Crystal record: PbHg5S2Se4 (Cm)

PbHg5S2Se4 was built from PbCd5S2Se4 (Cm; itself made from CdSe by substitution) by replacing Cd by Hg.

How was it computed?
The geometry is from PBEsol (VASP, 450 eV cutoff) under symmetry constraints. Values from the machine-learned potential MACE-MPA-0 follow a separate relaxation.

Computing times, on virtual CPUs of a shared server
Method | k-points | One run
PBEsol (VASP) | 6×3×6 | 4.2 min on 2 CPUs
r2SCAN+rVV10 (VASP) | 6×3×6 | 14 min on 6 CPUs
MACE-MPA-0 | n/a | under 1 s on 1 CPU
One run is the wall time to compute the 12-atom cell from scratch, at fixed geometry with those k-points, plus any analysis of its bands, orbitals and charges, which differs between methods.

The formation energy's elemental references include the S8 molecule.

Where are the atoms?
{"space_group": "Cm (No. 8)", "abc_angstrom": [18.846, 4.297, 8.576], "angles": [90, 98.3, 90], "sites": [["S", "2a", 0.0854, 0, 0.8051], ["S", "2a", 0.4355, 0, 0.4939], ["Se", "2a", 0.4148, 0, 0.9588], ["Se", "2a", 0.7519, 0, 0.593], ["Se", "2a", 0.0814, 0, 0.2982], ["Se", "2a", 0.7418, 0, 0.0718], ["Hg", "2a", 0.9996, 0, 0.0193], ["Hg", "2a", 0.3364, 0, 0.6678], ["Hg", "2a", 0.6565, 0, 0.7879], ["Hg", "2a", 0.6644, 0, 0.304], ["Hg", "2a", 0.0038, 0, 0.5451], ["Pb", "2a", 0.3285, 0, 0.2052]]}

Pb has 1 S at 2.96 and 3 Se at 2.84 to 2.85 Å.

What does the calculation predict?
Method | Formation energy (eV/atom) | Volume per atom (Å³)
PBEsol | −0.191 | 28.64
MACE-MPA-0 | −0.206 | 31.14

It has no band gap in PBEsol.

What is known of its stability?
At 0 K, MACE-MPA-0 finds a vibration that is very soft or unstable.